Crystal record: Mn11NiO16 (P2)

The starting structure is that of Mn11ZnO16 (C222), with Zn replaced by Ni.

Method
VASP relaxed the atoms and the lattice in PBE+U, with PBE PAW potentials (O, Mn_pv, Ni_pv), a 520 eV cutoff, Gaussian smearing of 0.05 eV, U = 3.9 eV on Mn d, U = 6.2 eV on Ni d and 4×4×3 k-points along the computed cell's own vectors. r2SCAN was run once at that geometry, with no U, from the same starting spins. The spins are collinear and spin–orbit coupling is left out, so no moment has an orbital part. An atom's moment is the part within a sphere round it, so the atoms' moments needn't add up to the cell's. In a test, such moments on V to Ni lay typically 0.2 to 0.4 μB from measured ordered moments. In a test, a search of spin orders like the one below ended with antiparallel spins for three in four known antiferromagnets, and with parallel ones for seven in eight ferromagnets.

Computing times, on virtual CPUs of a shared server
Method | k-points | Work | Runs | Total CPU time
PBE+U (VASP) | 4×4×3 | 1 cell of 28 atoms, relaxed | 19 | 23 h
r2SCAN (VASP) | 4×4×3 | 1 cell of 28 atoms, fixed geometry | 1 | 2.5 h
A total includes any relaxation, mostly from another method's geometry, and further runs for band edges, spin states, other properties or references, whose cells and meshes can differ.

The PBE+U formation energy is against the pure elements, each relaxed by the same method but with no U on Mn or Ni. It includes the fitted corrections of Wang et al. (2021) that the Materials Project uses: −0.687 eV for each O, −1.668 eV for each Mn and −2.541 eV for each Ni. In a test on known compounds, such values lay typically 0.05 eV per atom from measured enthalpies, and over 0.18 in one case of ten. It doesn't show whether the crystal is stable against other compounds.

Structure
The crystal is monoclinic (P2). Its 28-atom cell in extended XYZ format, in Å:
28
Lattice="4.1831 -4.7979 0 4.1569 4.7752 0 0 0 8.1743" pbc="T T T"
O 3.014 -1.289 5.224
O 5.102 -1.121 7.243
O 5.326 1.266 5.224
O 7.166 1.252 7.1
O 1.174 -1.274 7.1
O 3.285 -1.122 0.935
O 3.238 1.098 7.243
O 1.12 1.225 1.087
O 5.055 1.1 0.935
O 2.972 1.271 2.954
O 7.22 -1.248 1.087
O 5.098 3.656 3.178
O 5.085 -3.684 5.005
O 3.242 -3.679 3.178
O 5.368 -1.293 2.954
O 3.255 3.662 5.005
Mn 7.285 1.17 5.131
Mn 1.055 -1.192 5.131
Mn 3.142 -1.212 7.172
Mn 5.198 1.189 7.172
Mn 5.252 -1.186 1.012
Mn 2.078 2.388 6.122
Mn 2.092 -2.399 2.03
Mn 3.088 1.163 1.012
Mn 5.193 -3.607 3.05
Mn 3.147 3.584 3.05
Mn 4.17 -0.011 4.068
Ni 0 0 8.126

Spin moments in μB, in the same order of atoms:
PBE+U: 0.03 −0.03 0.03 −0.04 −0.04 0.04 −0.03 0.01 0.04 −0.04 0.01 −0.04 0.04 −0.04 −0.04 0.04 3.87 3.87 −3.84 −3.84 3.87 4.55 4.56 3.87 −3.84 −3.84 −4.56 −1.81
r2SCAN: 0.03 −0.03 0.03 −0.06 −0.06 0.06 −0.03 −0.01 0.06 −0.06 −0.01 −0.04 0.06 −0.04 −0.06 0.06 3.74 3.74 −3.70 −3.70 3.74 4.42 4.42 3.74 −3.71 −3.71 −4.43 −1.66

Results
Property | Method and value
Net spin moment of the 28-atom cell | PBE+U gives 3.00 μB, r2SCAN gives 3.00 μB
Formation energy | PBE+U gives −1.980 eV/atom
Volume | PBE+U gives 11.65 Å³ per atom

In PBE+U the state given has antiparallel spins that don't cancel, and a gap at the computed k-points. Its spins started with sizes of 5 μB on Mn and 1 μB on Ni. The crystal was first relaxed from a start with parallel spins, and two other patterns of signs were then tried at that geometry. The lower lay 43 meV per atom of Mn or Ni below the first state, so it was relaxed in its turn and is the one given. The first had parallel spins, with a net moment of 49.00 μB for this cell. An order that wasn't tried may lie lower. The relaxation kept the symmetry of the atoms and their starting spins. Any distortions of under 0.02 Å were then averaged out. The crystal started in the space group C222 and ended in P2. That change may belong to this one state at 0 K, and need not be seen in a sample.